MgCdSn8Se10 (P3m1)

This crystal was built from MgCdZn8O10 (P3m1; itself made from MgZn4O5 by substitution) by replacing O by Se, then replacing Zn by Sn.

Method
Structure relaxed by r2SCAN in the program VASP. Relaxed separately: PBEsol (VASP) and the machine-learned potential MACE-MPA-0.

Computing times, on virtual CPUs of a shared server
Method | k-points | One run
r2SCAN (VASP) | 8×8×1 | 6.2 min on 16 CPUs
PBEsol (VASP) | 8×8×1 | 4.1 min on 4 CPUs
MACE-MPA-0 | n/a | under 1 s on 1 CPU
One run is the wall time to compute the 20-atom cell from scratch, at fixed geometry with those k-points, plus any analysis of its bands, orbitals and charges, which differs between methods.

An atom moved by 0.9 Å as the cell relaxed, so its bonds may not be those that it was built with. The cell's proportions changed by 39% as it relaxed. A machine-learned potential finds that this structure, once disturbed, distorts and gains at least 84 meV per atom.

Structure
The crystal is trigonal (P3m1). Its primitive cell in POSCAR format:
MgCdSn8Se10
1.0
2.5052 0 4.3391
-5.0103 0 0
0 -29.7361 0
Se Mg Sn Cd
10 1 8 1
Direct
0 0 0.8899
0 0 0.6879
0 0 0.4856
0 0 0.2845
0 0 0.0909
0.3333 0.6667 0.79
0.3333 0.6667 0.5843
0.3333 0.6667 0.3741
0.3333 0.6667 0.1907
0.3333 0.6667 0.9977
0.3333 0.6667 0.2844
0 0 0.9951
0 0 0.7904
0 0 0.585
0 0 0.3799
0 0 0.1892
0.3333 0.6667 0.8905
0.3333 0.6667 0.6888
0.3333 0.6667 0.4865
0.3333 0.6667 0.0924

Stability
At 0 K, MACE-MPA-0 finds a vibration that is very soft or unstable.

Properties
Property | r2SCAN | PBEsol | MACE-MPA-0
Formation energy (eV/atom) | −0.399 | −0.381 | −0.399
Volume per atom (Å³) | 32.32 | 31.39 | 32.82

It has no band gap in r2SCAN.